Tetragonal HfZrMoAu from first principles

This crystal was modelled from HfZrMoRh (P4mm) by replacing Rh by Au.

Method
We optimised the atoms and lattice with plane-wave r2SCAN in our DFT code, keeping the symmetry. For comparison we relaxed it with the hybrid HSE06 (our DFT code).

Computing times, on virtual CPUs of a shared AMD EPYC server
Method | k-points | One run
r2SCAN (our DFT code) | 12×12×6 | 80 s on 1 CPU
TPSS (VASP) | 12×12×6 | not given
HSE06 (our DFT code) | 10×10×5 | 67 s on 4 CPUs
One run is the wall time to compute the 4-atom cell from scratch, at fixed geometry with those k-points, plus any analysis of its bands, orbitals and charges, which differs between methods.

The plasma energy is the unscreened one, from the bands' slopes on the Fermi surface, which was sampled on a fine grid of its own, and not on the k-mesh. It is not the plasmon's energy, which is shifted by transitions between bands. Among metals that have been measured, Drude fits to optical data mostly come within 10% of such values for simple and noble metals. They are up to about 40% lower for transition metals and their compounds, and lower still for strongly correlated ones. The mean over directions is a root mean square. Spin-orbit coupling can matter with Au and Hf: in tests on metals with 5d elements, it lowered the plasma energy by 5% typically and 17% at most. The resistivity is only the part that phonons cause in a perfect, ordered crystal, by the Boltzmann equation with harmonic phonons and no thermal expansion. In tests, half of 74 compounds measured 1.1 to 2 times r2SCAN's value, or 1.2 to 2.1 times PBEsol's, in part from their defects. A quarter measured more, carbides often several times as much, and a few about a third less than was computed. Spin-orbit coupling is left out, and can matter with Au or Hf: in tests with Ta, W, Re, Ir and Pt, leaving it out put the resistivity 4 to 36% low. The mean over directions is the inverse of the mean conductivity, and is near a polycrystal's value. HSE06 tends to make a metal's bands too wide and its moments too large, so a GGA is often nearer to measurement.

Structure
The crystal is tetragonal (P4mm). Its primitive cell in JSON:
{"lattice_angstrom": [[3.3983, 0.0, 0.0], [0.0, 3.3983, 0.0], [0.0, 0.0, 6.5678]], "species": ["Zr", "Mo", "Au", "Hf"], "fractional": [[0.0, 0.0, 0.484], [0.5, 0.5, 0.2474], [0.5, 0.5, 0.7536], [0.0, 0.0, 0.0146]]}

Stability
At 0 K, r2SCAN finds no imaginary vibration in a supercell of 128 atoms.

Properties
Property | Method and value
Formation energy (eV/atom) | r2SCAN gives −0.378, HSE06 gives −0.354
Volume per atom (Å³) | r2SCAN gives 18.96, HSE06 gives 18.97
Resistivity from phonons at 300 K (mean over directions), in μΩ cm | r2SCAN gives 25.8
Drude plasma energy (mean over directions), in eV | r2SCAN gives 4.75

It has no band gap in r2SCAN. It has none in HSE06 either.